Relaxed structures: Ag2Li4BiSb

One point defect at a time was put into Ag2Li4BiSb: Ag vacancy (next to 8 Li and 4 Sb); Bi-on-Sb antisite. The perfect cell has 32 atoms. Its lattice was held, and the atoms relaxed.

Ag2Li4BiSb (P4/nmm), relaxed in PBEsol (VASP):
{"group": "P4/nmm", "origin": 2, "cell": {"a": 4.333, "c": 15.11}, "sites": [["Ag", "2c", 0.25, 0.25, 0.1194], ["Ag", "2c", 0.25, 0.25, 0.6297], ["Bi", "2c", 0.25, 0.25, 0.3706], ["Li", "2a", 0.25, 0.75, 0], ["Li", "2b", 0.25, 0.75, 0.5], ["Li", "4f", 0.25, 0.75, 0.2397], ["Sb", "2c", 0.25, 0.25, 0.8797]]}

A neutral Ag vacancy (next to 8 Li and 4 Sb) in Ag2Li4BiSb (P4/nmm), 32-atom cell, relaxed in PBEsol (VASP):
{"group": "I4mm", "cell": {"a": 6.127, "c": 30.22}, "sites": [["Ag", "2a", 0, 0, 0.4979], ["Ag", "2a", 0, 0, 0.7536], ["Ag", "2a", 0, 0, 0.9982], ["Ag", "4b", 0, 0.5, 0.1318], ["Ag", "4b", 0, 0.5, 0.3678], ["Bi", "2a", 0, 0, 0.1283], ["Bi", "2a", 0, 0, 0.6312], ["Bi", "4b", 0, 0.5, 0.4982], ["Li", "8c", 0.2368, 0.2368, 0.308], ["Li", "8c", 0.2396, 0.2396, 0.1963], ["Li", "8c", 0.2474, 0.2474, 0.9309], ["Li", "8c", 0.2481, 0.2481, 0.5647], ["Sb", "2a", 0, 0, 0.3723], ["Sb", "2a", 0, 0, 0.868], ["Sb", "4b", 0, 0.5, 0.252]]}

A neutral Bi-on-Sb antisite in Ag2Li4BiSb (P4/nmm), 32-atom cell, relaxed in PBEsol (VASP):
{"group": "I4mm", "cell": {"a": 6.127, "c": 30.22}, "sites": [["Ag", "2a", 0, 0, 0.1272], ["Ag", "2a", 0, 0, 0.3724], ["Ag", "2a", 0, 0, 0.6253], ["Ag", "2a", 0, 0, 0.8747], ["Ag", "4b", 0, 0.5, 0.2526], ["Ag", "4b", 0, 0.5, 0.4977], ["Bi", "2a", 0, 0, 0.2522], ["Bi", "2a", 0, 0, 0.4982], ["Bi", "2a", 0, 0, 0.9975], ["Bi", "4b", 0, 0.5, 0.1261], ["Li", "8c", 0.2459, 0.2459, 0.8141], ["Li", "8c", 0.2461, 0.2461, 0.6908], ["Li", "8c", 0.2484, 0.2484, 0.4332], ["Li", "8c", 0.249, 0.249, 0.0618], ["Sb", "2a", 0, 0, 0.7522], ["Sb", "4b", 0, 0.5, 0.3738]]}
